Relaxed structures: Ba6AgN

One point defect at a time was put into Ba6AgN: Ag vacancy; H interstitial; C interstitial. The perfect cell has 32 atoms. Its lattice was held, and the atoms relaxed.

Ba6AgN (R-3), relaxed in r2SCAN:
{"group": "R-3", "cell": {"a": 7.67, "c": 22.138}, "sites": [["Ag", "3a", 0, 0, 0], ["Ba", "18f", 0.0015, 0.7067, 0.425], ["N", "3b", 0, 0, 0.5]]}

A neutral Ag vacancy in Ba6AgN (R-3), 32-atom cell, relaxed in r2SCAN:
{"group": "R-3", "cell": {"a": 15.339, "c": 22.138}, "sites": [["Ag", "9e", 0, 0.5, 0], ["Ba", "18f", 0, 0.3512, 0.424], ["Ba", "18f", 0.0029, 0.1487, 0.5751], ["Ba", "18f", 0.0177, 0.8337, 0.7584], ["Ba", "18f", 0.0251, 0.1909, 0.9067], ["N", "3b", 0, 0, 0.5], ["N", "9d", 0, 0.5, 0.5]]}

A neutral Ag vacancy in Ba6AgN (R-3), 32-atom cell, relaxed in PBEsol:
{"group": "R-3", "cell": {"a": 14.93, "c": 21.547}, "sites": [["Ag", "9e", 0, 0.5, 0], ["Ba", "18f", 0.0017, 0.651, 0.5759], ["Ba", "18f", 0.0046, 0.1508, 0.5757], ["Ba", "18f", 0.0177, 0.836, 0.7578], ["Ba", "18f", 0.0234, 0.1898, 0.9078], ["N", "3b", 0, 0, 0.5], ["N", "9d", 0, 0.5, 0.5]]}

A neutral H interstitial in Ba6AgN (R-3), 32-atom cell, relaxed in r2SCAN:
{"group": "R3", "cell": {"a": 15.339, "c": 22.138}, "sites": [["Ag", "3a", 0, 0, 0.4981], ["Ag", "9b", 0.1623, 0.8289, 0.8371], ["Ba", "9b", 0.0019, 0.6451, 0.0737], ["Ba", "9b", 0.0022, 0.8541, 0.9292], ["Ba", "9b", 0.0156, 0.1851, 0.4058], ["Ba", "9b", 0.0172, 0.3382, 0.259], ["Ba", "9b", 0.0294, 0.8474, 0.2542], ["Ba", "9b", 0.1463, 0.0053, 0.0812], ["Ba", "9b", 0.1658, 0.4813, 0.4096], ["Ba", "9b", 0.1669, 0.6896, 0.2571], ["H", "3a", 0, 0, 0.162], ["N", "3a", 0, 0, 0.0024], ["N", "9b", 0.0024, 0.4998, 0.9983]]}

A neutral H interstitial in Ba6AgN (R-3), 32-atom cell, relaxed in PBEsol:
{"group": "R3", "cell": {"a": 14.93, "c": 21.547}, "sites": [["Ag", "3a", 0, 0, 0.9999], ["Ag", "9b", 0.0013, 0.5045, 0.0026], ["Ba", "9b", 0.0038, 0.649, 0.5742], ["Ba", "9b", 0.0155, 0.1849, 0.907], ["Ba", "9b", 0.0179, 0.3384, 0.7583], ["Ba", "9b", 0.0251, 0.8473, 0.7535], ["Ba", "9b", 0.1457, 0.0005, 0.5814], ["Ba", "9b", 0.1486, 0.147, 0.4279], ["Ba", "9b", 0.1633, 0.6866, 0.7566], ["Ba", "9b", 0.1692, 0.4829, 0.9095], ["H", "3a", 0, 0, 0.6653], ["N", "3a", 0, 0, 0.5036], ["N", "9b", 0.0007, 0.4984, 0.4987]]}

A neutral C interstitial in Ba6AgN (R-3), 32-atom cell, relaxed in r2SCAN:
33
Lattice="7.6696 4.428 -7.3792 7.6696 -4.428 7.3792 0 -8.856 -7.3792" pbc="T T T"
Ba 6.197 -6.719 -9.507
Ba 10.278 -4.718 -9.367
Ba 6.558 -1.907 -9.362
Ag 3.836 -2.23 -7.375
Ba 4.898 -8.682 -5.576
Ba 5.498 -4.339 -5.393
Ba 4.918 0.295 -5.419
Ba 9.231 2.166 -5.408
Ba 12.661 -9.104 -5.281
Ba 1.089 -6.392 -5.327
Ba 8.835 -6.339 -5.339
Ba 13.057 -4.406 -5.318
Ba 8.887 -2.386 -5.262
N 4.044 -10.589 -4.062
N 7.669 -4.46 -3.68
N 3.858 2.208 -3.684
C 11.263 1.746 -3.34
Ba 6.488 -6.449 -2.086
Ba 2.267 -4.431 -2.07
Ba 14.216 -2.403 -2.101
Ba 2.716 0.224 -2.068
Ba 6.102 -11.008 -2.011
Ba 10.449 -9.19 -1.957
Ba 9.859 -4.549 -1.986
Ba 6.493 -2.546 -2.022
Ba 10.384 -0.19 -1.767
Ag 7.672 -13.269 -0.01
Ag 3.834 -6.627 -0.002
Ag 7.637 -0.037 0.042
Ba 5.06 -4.078 1.938
Ba 8.779 -6.919 1.989
Ba 9.201 -2.183 2.13
N 7.66 -8.826 3.684

A neutral C interstitial in Ba6AgN (R-3), 32-atom cell, relaxed in PBEsol:
33
Lattice="7.4652 4.3101 -7.1824 7.4652 -4.3101 7.1824 0 -8.6201 -7.1824" pbc="T T T"
N 3.747 -6.46 -10.763
Ba 6.043 -6.49 -9.241
Ba 9.998 -4.591 -9.117
Ba 6.411 -1.896 -9.086
Ag 3.734 -2.167 -7.18
Ag 11.193 -2.155 -7.182
Ba 4.759 -8.423 -5.452
Ba 5.318 -4.245 -5.252
Ba 4.837 0.294 -5.287
Ba 8.962 2.095 -5.261
Ba 1.1 -6.233 -5.175
Ba 8.618 -6.176 -5.214
Ba 12.694 -4.333 -5.19
Ba 12.308 -8.814 -5.135
Ba 8.637 -2.302 -5.114
N 3.94 -10.297 -3.968
N 7.469 -4.328 -3.593
C 10.961 1.673 -3.241
Ba 5.959 -10.703 -1.965
Ba 6.317 -6.299 -2.03
Ba 2.232 -4.28 -1.997
Ba 6.304 -2.454 -1.959
Ba 13.803 -2.338 -2.048
Ba 2.65 0.182 -2.016
Ba 10.104 -8.941 -1.896
Ba 9.628 -4.401 -1.933
Ba 10.135 -0.225 -1.686
Ag 7.461 -12.916 -0.011
Ag 7.44 -0.026 0.035
Ba 8.525 -6.699 1.915
Ba 4.934 -3.988 1.881
Ba 8.935 -2.165 2.058
N 7.463 -8.598 3.592
